Relaxed structures: Ti2Co2Cu2GaAl

In Ti2Co2Cu2GaAl, every Ga atom was replaced by In or Pb. Each began in the structure of Ti2Co2Cu2GaAl, and the atoms and the lattice relaxed within its symmetry.

Ti2Co2Cu2GaAl (P-4m2), relaxed in PBEsol (VASP):
{"group": "P-4m2", "cell": {"a": 4.134, "c": 5.862}, "sites": [["Al", "1d", 0, 0, 0.5], ["Co", "2g", 0, 0.5, 0.253], ["Cu", "2g", 0, 0.5, 0.7491], ["Ga", "1b", 0.5, 0.5, 0], ["Ti", "1a", 0, 0, 0], ["Ti", "1c", 0.5, 0.5, 0.5]]}

Ti2Co2Cu2InAl (P-4m2), relaxed in PBEsol (VASP):
{"group": "P-4m2", "cell": {"a": 4.197, "c": 6.036}, "sites": [["Al", "1d", 0, 0, 0.5], ["Co", "2g", 0, 0.5, 0.2695], ["Cu", "2g", 0, 0.5, 0.7323], ["In", "1b", 0.5, 0.5, 0], ["Ti", "1a", 0, 0, 0], ["Ti", "1c", 0.5, 0.5, 0.5]]}

Ti2Co2Cu2PbAl (P-4m2), relaxed in PBEsol (VASP):
{"group": "P-4m2", "cell": {"a": 4.194, "c": 6.199}, "sites": [["Al", "1d", 0, 0, 0.5], ["Co", "2g", 0, 0.5, 0.2723], ["Cu", "2g", 0, 0.5, 0.7191], ["Pb", "1b", 0.5, 0.5, 0], ["Ti", "1a", 0, 0, 0], ["Ti", "1c", 0.5, 0.5, 0.5]]}

Ti2Co2Cu2PbAl (P-4m2), held on the lattice of Ti2Co2Cu2GaAl, relaxed in r2SCAN (VASP):
{"group": "P-4m2", "cell": {"a": 4.152, "c": 5.886}, "sites": [["Al", "1d", 0, 0, 0.5], ["Co", "2g", 0, 0.5, 0.2701], ["Cu", "2g", 0, 0.5, 0.721], ["Pb", "1b", 0.5, 0.5, 0], ["Ti", "1a", 0, 0, 0], ["Ti", "1c", 0.5, 0.5, 0.5]]}

Ti2Co2Cu2PbAl (P-4m2), held on the lattice of Ti2Co2Cu2GaAl, relaxed in PBEsol (VASP):
{"group": "P-4m2", "cell": {"a": 4.134, "c": 5.862}, "sites": [["Al", "1d", 0, 0, 0.5], ["Co", "2g", 0, 0.5, 0.2699], ["Cu", "2g", 0, 0.5, 0.7218], ["Pb", "1b", 0.5, 0.5, 0], ["Ti", "1a", 0, 0, 0], ["Ti", "1c", 0.5, 0.5, 0.5]]}
